Relaxed structures: PdAuSn4

In PdAuSn4, every Au atom was replaced by Ni, Ag or Pt. Each began in the structure of PdAuSn4, and the atoms and the lattice relaxed within its symmetry.

PdAuSn4 (P4/mmm), relaxed in r2SCAN (our DFT code):
{"group": "P4/mmm", "cell": {"a": 4.689, "c": 6.542}, "sites": [["Au", "1d", 0.5, 0.5, 0.5], ["Pd", "1a", 0, 0, 0], ["Sn", "4i", 0, 0.5, 0.242]]}

PdAuSn4 (P4/mmm), relaxed in PBEsol (our DFT code):
{"group": "P4/mmm", "cell": {"a": 4.67, "c": 6.48}, "sites": [["Au", "1d", 0.5, 0.5, 0.5], ["Pd", "1a", 0, 0, 0], ["Sn", "4i", 0, 0.5, 0.2421]]}

PdAuSn4 (P4/mmm), relaxed in WC (GPAW):
{"group": "P4/mmm", "cell": {"a": 4.676, "c": 6.488}, "sites": [["Au", "1d", 0.5, 0.5, 0.5], ["Pd", "1a", 0, 0, 0], ["Sn", "4i", 0, 0.5, 0.242]]}

PdAuSn4 (P4/mmm), relaxed in mBEEF (VASP):
{"group": "P4/mmm", "cell": {"a": 4.645, "c": 6.513}, "sites": [["Au", "1d", 0.5, 0.5, 0.5], ["Pd", "1a", 0, 0, 0], ["Sn", "4i", 0, 0.5, 0.2426]]}

PdAuSn4 (P4/mmm), relaxed in r2SCAN+SOC (our DFT code):
{"group": "P4/mmm", "cell": {"a": 4.684, "c": 6.531}, "sites": [["Au", "1d", 0.5, 0.5, 0.5], ["Pd", "1a", 0, 0, 0], ["Sn", "4i", 0, 0.5, 0.2426]]}

PdNiSn4 (P4/mmm), relaxed in WC (GPAW):
{"group": "P4/mmm", "cell": {"a": 4.461, "c": 6.388}, "sites": [["Ni", "1d", 0.5, 0.5, 0.5], ["Pd", "1a", 0, 0, 0], ["Sn", "4i", 0, 0.5, 0.259]]}

PdNiSn4 (P4/mmm), relaxed in mBEEF (VASP):
{"group": "P4/mmm", "cell": {"a": 4.461, "c": 6.37}, "sites": [["Ni", "1d", 0.5, 0.5, 0.5], ["Pd", "1a", 0, 0, 0], ["Sn", "4i", 0, 0.5, 0.2586]]}

PdNiSn4 (P4/mmm), relaxed in r2SCAN+SOC (our DFT code):
{"group": "P4/mmm", "cell": {"a": 4.479, "c": 6.415}, "sites": [["Ni", "1d", 0.5, 0.5, 0.5], ["Pd", "1a", 0, 0, 0], ["Sn", "4i", 0, 0.5, 0.2591]]}

PdNiSn4 (P4/mmm), relaxed in HSE06 (our DFT code):
{"group": "P4/mmm", "cell": {"a": 4.451, "c": 6.435}, "sites": [["Ni", "1d", 0.5, 0.5, 0.5], ["Pd", "1a", 0, 0, 0], ["Sn", "4i", 0, 0.5, 0.2596]]}

PdNiSn4 (P4/mmm), relaxed in HISS+SOC (our DFT code):
{"group": "P4/mmm", "cell": {"a": 4.43, "c": 6.393}, "sites": [["Ni", "1d", 0.5, 0.5, 0.5], ["Pd", "1a", 0, 0, 0], ["Sn", "4i", 0, 0.5, 0.2602]]}

PdAgSn4 (P4/mmm), relaxed in WC (GPAW):
{"group": "P4/mmm", "cell": {"a": 4.681, "c": 6.463}, "sites": [["Ag", "1d", 0.5, 0.5, 0.5], ["Pd", "1a", 0, 0, 0], ["Sn", "4i", 0, 0.5, 0.2423]]}

PdAgSn4 (P4/mmm), relaxed in mBEEF (VASP):
{"group": "P4/mmm", "cell": {"a": 4.653, "c": 6.53}, "sites": [["Ag", "1d", 0.5, 0.5, 0.5], ["Pd", "1a", 0, 0, 0], ["Sn", "4i", 0, 0.5, 0.2414]]}

PdAgSn4 (P4/mmm), relaxed in r2SCAN+SOC (our DFT code):
{"group": "P4/mmm", "cell": {"a": 4.695, "c": 6.534}, "sites": [["Ag", "1d", 0.5, 0.5, 0.5], ["Pd", "1a", 0, 0, 0], ["Sn", "4i", 0, 0.5, 0.2414]]}

PdAgSn4 (P4/mmm), relaxed in HSE06 (our DFT code):
{"group": "P4/mmm", "cell": {"a": 4.621, "c": 6.77}, "sites": [["Ag", "1d", 0.5, 0.5, 0.5], ["Pd", "1a", 0, 0, 0], ["Sn", "4i", 0, 0.5, 0.2384]]}

PdAgSn4 (P4/mmm), relaxed in HISS+SOC (our DFT code):
{"group": "P4/mmm", "cell": {"a": 4.597, "c": 6.772}, "sites": [["Ag", "1d", 0.5, 0.5, 0.5], ["Pd", "1a", 0, 0, 0], ["Sn", "4i", 0, 0.5, 0.2379]]}

PdPtSn4 (P4/mmm), relaxed in WC (GPAW):
{"group": "P4/mmm", "cell": {"a": 4.565, "c": 6.478}, "sites": [["Pd", "1a", 0, 0, 0], ["Pt", "1d", 0.5, 0.5, 0.5], ["Sn", "4i", 0, 0.5, 0.2495]]}

PdPtSn4 (P4/mmm), relaxed in mBEEF (VASP):
{"group": "P4/mmm", "cell": {"a": 4.553, "c": 6.445}, "sites": [["Pd", "1a", 0, 0, 0], ["Pt", "1d", 0.5, 0.5, 0.5], ["Sn", "4i", 0, 0.5, 0.2502]]}

PdPtSn4 (P4/mmm), relaxed in r2SCAN+SOC (our DFT code):
{"group": "P4/mmm", "cell": {"a": 4.58, "c": 6.5}, "sites": [["Pd", "1a", 0, 0, 0], ["Pt", "1d", 0.5, 0.5, 0.5], ["Sn", "4i", 0, 0.5, 0.2499]]}

PdPtSn4 (P4/mmm), relaxed in HISS+SOC (our DFT code):
{"group": "P4/mmm", "cell": {"a": 4.535, "c": 6.464}, "sites": [["Pd", "1a", 0, 0, 0], ["Pt", "1d", 0.5, 0.5, 0.5], ["Sn", "4i", 0, 0.5, 0.2497]]}

PdNiSn4 (P4/mmm), held on the lattice of PdAuSn4, relaxed in r2SCAN (our DFT code) (doubtful: two programs disagree under PBEsol):
{"group": "P4/mmm", "cell": {"a": 4.694, "c": 6.527}, "sites": [["Ni", "1d", 0.5, 0.5, 0.5], ["Pd", "1a", 0, 0, 0], ["Sn", "4i", 0, 0.5, 0.2578]]}

PdNiSn4 (P4/mmm), held on the lattice of PdAuSn4, relaxed in PBEsol (our DFT code) (doubtful: two programs disagree under PBEsol):
{"group": "P4/mmm", "cell": {"a": 4.669, "c": 6.482}, "sites": [["Ni", "1d", 0.5, 0.5, 0.5], ["Pd", "1a", 0, 0, 0], ["Sn", "4i", 0, 0.5, 0.2576]]}

PdNiSn4 (P4/mmm), held on the lattice of PdAuSn4, relaxed in WC (GPAW):
{"group": "P4/mmm", "cell": {"a": 4.676, "c": 6.488}, "sites": [["Ni", "1d", 0.5, 0.5, 0.5], ["Pd", "1a", 0, 0, 0], ["Sn", "4i", 0, 0.5, 0.2578]]}

PdNiSn4 (P4/mmm), held on the lattice of PdAuSn4, relaxed in mBEEF (VASP):
{"group": "P4/mmm", "cell": {"a": 4.647, "c": 6.512}, "sites": [["Ni", "1d", 0.5, 0.5, 0.5], ["Pd", "1a", 0, 0, 0], ["Sn", "4i", 0, 0.5, 0.2572]]}

PdNiSn4 (P4/mmm), held on the lattice of PdAuSn4, relaxed in r2SCAN+SOC (our DFT code):
{"group": "P4/mmm", "cell": {"a": 4.684, "c": 6.531}, "sites": [["Ni", "1d", 0.5, 0.5, 0.5], ["Pd", "1a", 0, 0, 0], ["Sn", "4i", 0, 0.5, 0.2581]]}

PdNiSn4 (P4/mmm), held on the lattice of PdAuSn4, relaxed in HSE06 (our DFT code):
{"group": "P4/mmm", "cell": {"a": 4.633, "c": 6.703}, "sites": [["Ni", "1d", 0.5, 0.5, 0.5], ["Pd", "1a", 0, 0, 0], ["Sn", "4i", 0, 0.5, 0.2607]]}

PdNiSn4 (P4/mmm), held on the lattice of PdAuSn4, relaxed in HISS+SOC (our DFT code):
{"group": "P4/mmm", "cell": {"a": 4.605, "c": 6.68}, "sites": [["Ni", "1d", 0.5, 0.5, 0.5], ["Pd", "1a", 0, 0, 0], ["Sn", "4i", 0, 0.5, 0.2615]]}
